Relaxed structures: NiS

Films of NiS with (11-20) faces were cut to different thicknesses. Each has the bulk's composition, and bare surfaces. The in-plane lattice was held at the bulk's, and all atoms relaxed.

NiS (P63/mmc), relaxed in LDA (CP2K):
{"group": "P6_3/mmc", "cell": {"a": 3.388, "c": 4.962}, "sites": [["Ni", "2a", 0, 0, 0], ["S", "2c", "1/3", "2/3", 0.25]]}

The (11-20) surface of NiS (P63/mmc), 3.4 Å film, relaxed in r2SCAN (VASP):
8
Lattice="5.215 0 0 0 5.911 0 0 0 14.7027" pbc="T T F"
S 3.911 1.478 6.349
S 1.304 4.433 6.349
Ni 0 0 7.351
Ni 2.608 0 7.351
Ni 0 2.956 7.351
Ni 2.608 2.956 7.351
S 1.304 1.478 8.353
S 3.911 4.433 8.353

The (11-20) surface of NiS (P63/mmc), 3.4 Å film, relaxed in LDA (CP2K):
8
Lattice="4.9628 0 0 0 5.8682 0 0 0 14.7027" pbc="T T F"
S 3.722 1.467 6.308
S 1.241 4.401 6.308
Ni 0 0 7.351
Ni 2.481 0 7.351
Ni 0 2.934 7.351
Ni 2.481 2.934 7.351
S 1.241 1.467 8.395
S 3.722 4.401 8.395

The (11-20) surface of NiS (P63/mmc), 5.1 Å film, relaxed in r2SCAN (VASP):
12
Lattice="5.215 0 0 0 5.911 0 0 0 16.4054" pbc="T T F"
S 3.911 1.161 6.482
S 1.304 4.75 6.482
Ni 0 2.956 6.8
Ni 2.608 2.956 6.8
Ni 0 0 8.203
Ni 2.608 0 8.203
S 1.304 1.847 8.203
S 3.911 4.064 8.203
Ni 0 2.956 9.606
Ni 2.608 2.956 9.606
S 3.911 1.161 9.924
S 1.304 4.75 9.924

The (11-20) surface of NiS (P63/mmc), 5.1 Å film, relaxed in LDA (CP2K):
12
Lattice="4.9628 0 0 0 5.8682 0 0 0 16.4054" pbc="T T F"
S 3.722 1.124 6.494
S 1.241 4.744 6.494
Ni 0 2.934 6.803
Ni 2.481 2.934 6.803
Ni 0 0 8.203
Ni 2.481 0 8.203
S 1.241 1.829 8.203
S 3.722 4.039 8.203
Ni 0 2.934 9.602
Ni 2.481 2.934 9.602
S 3.722 1.124 9.912
S 1.241 4.744 9.912

The (11-20) surface of NiS (P63/mmc), 6.8 Å film, relaxed in r2SCAN (VASP):
16
Lattice="5.215 0 0 0 5.911 0 0 0 18.1081" pbc="T T F"
S 3.911 1.478 5.78
S 1.304 4.433 5.78
Ni 0 0 6.781
Ni 2.608 0 6.781
Ni 0 2.956 6.781
Ni 2.608 2.956 6.781
S 1.304 1.478 7.781
S 3.911 4.433 7.781
S 3.911 1.478 10.328
S 1.304 4.433 10.328
Ni 0 0 11.327
Ni 2.608 0 11.327
Ni 0 2.956 11.327
Ni 2.608 2.956 11.327
S 1.304 1.478 12.328
S 3.911 4.433 12.328

The (11-20) surface of NiS (P63/mmc), 6.8 Å film, relaxed in LDA (CP2K):
16
Lattice="4.9628 0 0 0 5.8682 0 0 0 18.1081" pbc="T T F"
S 3.722 1.467 5.895
S 1.241 4.401 5.895
Ni 0 0 6.936
Ni 2.481 0 6.936
Ni 0 2.934 6.936
Ni 2.481 2.934 6.936
S 1.241 1.467 7.987
S 3.722 4.401 7.987
S 3.722 1.467 10.121
S 1.241 4.401 10.121
Ni 0 0 11.172
Ni 2.481 0 11.172
Ni 0 2.934 11.172
Ni 2.481 2.934 11.172
S 1.241 1.467 12.213
S 3.722 4.401 12.213

The (11-20) surface of NiS (P63/mmc), 8.5 Å film, relaxed in r2SCAN (VASP):
20
Lattice="5.215 0 0 0 5.911 0 0 0 19.8108" pbc="T T F"
S 3.911 1.193 6.442
S 1.304 4.718 6.442
Ni 0 2.956 6.854
Ni 2.608 2.956 6.854
Ni 0 0 8.004
Ni 2.608 0 8.004
S 1.304 1.858 8.222
S 3.911 4.053 8.222
S 3.911 1.03 9.905
Ni 0 2.956 9.905
Ni 2.608 2.956 9.905
S 1.304 4.881 9.905
S 1.304 1.858 11.589
S 3.911 4.053 11.589
Ni 0 0 11.806
Ni 2.608 0 11.806
Ni 0 2.956 12.957
Ni 2.608 2.956 12.957
S 3.911 1.193 13.369
S 1.304 4.718 13.369

The (11-20) surface of NiS (P63/mmc), 8.5 Å film, relaxed in PBEsol (VASP):
20
Lattice="5.0776 0 0 0 5.8986 0 0 0 19.8108" pbc="T T F"
S 3.808 1.177 6.464
S 1.269 4.722 6.464
Ni 0 2.949 6.859
Ni 2.539 2.949 6.859
Ni 0 0 8.029
Ni 2.539 0 8.029
S 1.269 1.86 8.251
S 3.808 4.039 8.251
S 3.808 1.006 9.905
Ni 0 2.949 9.905
Ni 2.539 2.949 9.905
S 1.269 4.893 9.905
S 1.269 1.86 11.56
S 3.808 4.039 11.56
Ni 0 0 11.782
Ni 2.539 0 11.782
Ni 0 2.949 12.952
Ni 2.539 2.949 12.952
S 3.808 1.177 13.347
S 1.269 4.722 13.347

The (11-20) surface of NiS (P63/mmc), 8.5 Å film, relaxed in LDA (CP2K):
20
Lattice="4.9628 0 0 0 5.8682 0 0 0 19.8108" pbc="T T F"
S 3.722 1.161 6.483
S 1.241 4.707 6.483
Ni 0 2.934 6.87
Ni 2.481 2.934 6.87
Ni 0 0 8.067
Ni 2.481 0 8.067
S 1.241 1.854 8.264
S 3.722 4.014 8.264
S 3.722 0.996 9.905
Ni 0 2.934 9.905
Ni 2.481 2.934 9.905
S 1.241 4.872 9.905
S 1.241 1.854 11.547
S 3.722 4.014 11.547
Ni 0 0 11.744
Ni 2.481 0 11.744
Ni 0 2.934 12.94
Ni 2.481 2.934 12.94
S 3.722 1.161 13.327
S 1.241 4.707 13.327
